Computed properties of Cs2NaTaTeSe3 (Cm)

Cs2NaTaTeSe3 was modelled from K2NaNbSe4 (I-42m) by replacing K by Cs, then replacing Nb by Ta, then replacing 25% of the Se by Te in an ordered pattern.

How was it computed?
We optimised the atoms and lattice with plane-wave r2SCAN in our DFT code, keeping the symmetry. We then ran the hybrid HSE06 (VASP) and PBEsol+SOC (GPAW) on the result. For comparison we relaxed it with PBEsol (our DFT code).

Computing times, on virtual CPUs of a shared AMD EPYC server
Method | k-points | One run
r2SCAN (our DFT code) | 4×4×4 | 91 s on 1 CPU
PBEsol (our DFT code) | 4×4×4 | 54 s on 1 CPU
PBEsol+SOC (GPAW) | 4×4×4 | not given
HSE06 (VASP) | 3×3×3 | not given
MN12-SX (VASP) | 3×3×3 | not given
One run is the wall time to compute the 8-atom cell from scratch, at fixed geometry with those k-points, plus any analysis of its bands, orbitals and charges, which differs between methods.

Where are the atoms?
Monoclinic, Cm (No. 8), with a = 7.596 Å, b = 12.971 Å, c = 6.981 Å, β = 118.8°
Na 2a (0.016, 0, 0.053)
Cs 4b (0.256, 0.2685, 0.512)
Te 2a (0.132, 0, 0.652)
Se 4b (0.188, 0.3504, 0.987), 2a (0.463, 0, 0.309)
Ta 2a (0.501, 0, 0.988)

What does the calculation predict?
Band gap (eV): r2SCAN gives 2.06, HSE06 gives 2.52, PBEsol gives 1.68, PBEsol+SOC gives 1.61
Formation energy (eV/atom): r2SCAN gives −1.214, PBEsol gives −0.969
Volume per atom (Å³): r2SCAN gives 37.67, PBEsol gives 35.77
Mean static permittivity: r2SCAN gives 7.6, PBEsol gives 8.3
Bulk modulus (GPa): PBEsol gives 14
Harmonic-mean electron mass (m_e): r2SCAN gives 0.888, PBEsol gives 0.878
Harmonic-mean hole mass (m_e): r2SCAN gives 1.11, PBEsol gives 0.96
Long-wavelength refractive index: r2SCAN gives 2.03, PBEsol gives 2.17
Shear modulus (GPa): PBEsol gives 6

In r2SCAN the gap is direct; the valence edge is mainly Te p and Se p; the conduction edge is mainly Ta d.

What is known of its stability?
At 0 K, r2SCAN finds no imaginary vibration at the zone centre.